Relaxed structures: AgGaO2

In AgGaO2, one Ga atom in 7 was replaced by Cr, Pd or Au. All runs used one cell of 28 atoms, in which the atoms and the lattice relaxed.

Cr substituting for Ga in AgGaO2 (R-3m), 1 in 7, spin-polarized, relaxed in r2SCAN (VASP):
{"group": "R-3", "cell": {"a": 7.917, "c": 18.62}, "sites": [["Ag", "3b", 0, 0, 0.5], ["Ag", "18f", 0.0475, 0.8096, 0.1664], ["Cr", "3a", 0, 0, 0], ["Ga", "18f", 0.0474, 0.8095, 0.6667], ["O", "6c", 0, 0, 0.3873], ["O", "18f", 0.0475, 0.8094, 0.2793], ["O", "18f", 0.0477, 0.8092, 0.0538]]}

Cr substituting for Ga in AgGaO2 (R-3m), 1 in 7, spin-polarized, relaxed in PBEsol (VASP):
{"group": "R-3", "cell": {"a": 7.902, "c": 18.499}, "sites": [["Ag", "3a", 0, 0, 0], ["Ag", "18f", 0.0474, 0.2377, 0.6663], ["Cr", "3b", 0, 0, 0.5], ["Ga", "18f", 0.0476, 0.2381, 0.1667], ["O", "6c", 0, 0, 0.1122], ["O", "18f", 0.0473, 0.2365, 0.554], ["O", "18f", 0.0477, 0.2383, 0.7788]]}

Pd substituting for Ga in AgGaO2 (R-3m), 1 in 7, spin-polarized, relaxed in r2SCAN (VASP):
{"group": "R-3", "cell": {"a": 7.969, "c": 18.68}, "sites": [["Ag", "3a", 0, 0, 0], ["Ag", "18f", 0.0476, 0.2399, 0.6671], ["Ga", "18f", 0.0452, 0.2354, 0.1667], ["O", "6c", 0, 0, 0.1129], ["O", "18f", 0.0462, 0.2373, 0.7795], ["O", "18f", 0.0501, 0.249, 0.5549], ["Pd", "3b", 0, 0, 0.5]]}

Pd substituting for Ga in AgGaO2 (R-3m), 1 in 7, spin-polarized, relaxed in PBEsol (VASP):
{"group": "R-3", "cell": {"a": 7.953, "c": 18.571}, "sites": [["Ag", "3b", 0, 0, 0.5], ["Ag", "18f", 0.0476, 0.8077, 0.167], ["Ga", "18f", 0.0453, 0.8097, 0.6667], ["O", "6c", 0, 0, 0.3876], ["O", "18f", 0.0463, 0.8089, 0.2791], ["O", "18f", 0.0497, 0.8027, 0.0551], ["Pd", "3a", 0, 0, 0]]}

Au substituting for Ga in AgGaO2 (R-3m), 1 in 7, spin-polarized, relaxed in r2SCAN (VASP):
{"group": "R-3", "cell": {"a": 8.028, "c": 18.678}, "sites": [["Ag", "3a", 0, 0, 0], ["Ag", "18f", 0.0475, 0.2411, 0.6675], ["Au", "3b", 0, 0, 0.5], ["Ga", "18f", 0.0432, 0.2333, 0.1667], ["O", "6c", 0, 0, 0.1132], ["O", "18f", 0.0446, 0.2364, 0.7796], ["O", "18f", 0.0527, 0.2609, 0.5559]]}

Au substituting for Ga in AgGaO2 (R-3m), 1 in 7, spin-polarized, relaxed in PBEsol (VASP):
{"group": "R-3", "cell": {"a": 8.016, "c": 18.555}, "sites": [["Ag", "3b", 0, 0, 0.5], ["Ag", "18f", 0.0475, 0.8058, 0.1675], ["Au", "3a", 0, 0, 0], ["Ga", "18f", 0.0433, 0.8097, 0.6667], ["O", "6c", 0, 0, 0.3873], ["O", "18f", 0.0445, 0.8082, 0.2791], ["O", "18f", 0.0525, 0.7926, 0.0563]]}
